Relaxed structures: In4AlP4As

In In4AlP4As, every P atom was replaced by N or Sb. Each began in the structure of In4AlP4As, and the atoms and the lattice relaxed within its symmetry.

In4AlP4As (Imm2), relaxed in rev-vdW-DF2 (CP2K):
{"group": "Imm2", "cell": {"a": 4.176, "b": 4.176, "c": 29.564}, "sites": [["Al", "2b", 0, 0.5, 0.7985], ["As", "2a", 0, 0, 0.9467], ["In", "2b", 0, 0.5, 0.0012], ["In", "2b", 0, 0.5, 0.2049], ["In", "2b", 0, 0.5, 0.3922], ["In", "2b", 0, 0.5, 0.6032], ["P", "2a", 0, 0, 0.1541], ["P", "2a", 0, 0, 0.3406], ["P", "2a", 0, 0, 0.5522], ["P", "2a", 0, 0, 0.7563]]}

In4AlN4As (Imm2), relaxed in rev-vdW-DF2 (CP2K):
{"group": "Imm2", "cell": {"a": 3.595, "b": 3.612, "c": 26.152}, "sites": [["Al", "2a", 0, 0, 0.2102], ["As", "2b", 0, 0.5, 0.5566], ["In", "2a", 0, 0, 0.3866], ["In", "2a", 0, 0, 0.6286], ["In", "2a", 0, 0, 0.7909], ["In", "2a", 0, 0, 0.9833], ["N", "2b", 0, 0.5, 0.1775], ["N", "2b", 0, 0.5, 0.3389], ["N", "2b", 0, 0.5, 0.7416], ["N", "2b", 0, 0.5, 0.9358]]}

In4AlSb4As (Imm2), relaxed in rev-vdW-DF2 (CP2K):
{"group": "Imm2", "cell": {"a": 4.578, "b": 4.58, "c": 32.299}, "sites": [["Al", "2b", 0, 0.5, 0.8029], ["As", "2a", 0, 0, 0.9475], ["In", "2b", 0, 0.5, 0.2037], ["In", "2b", 0, 0.5, 0.4018], ["In", "2b", 0, 0.5, 0.5983], ["In", "2b", 0, 0.5, 0.9933], ["Sb", "2a", 0, 0, 0.1511], ["Sb", "2a", 0, 0, 0.3488], ["Sb", "2a", 0, 0, 0.5459], ["Sb", "2a", 0, 0, 0.7568]]}
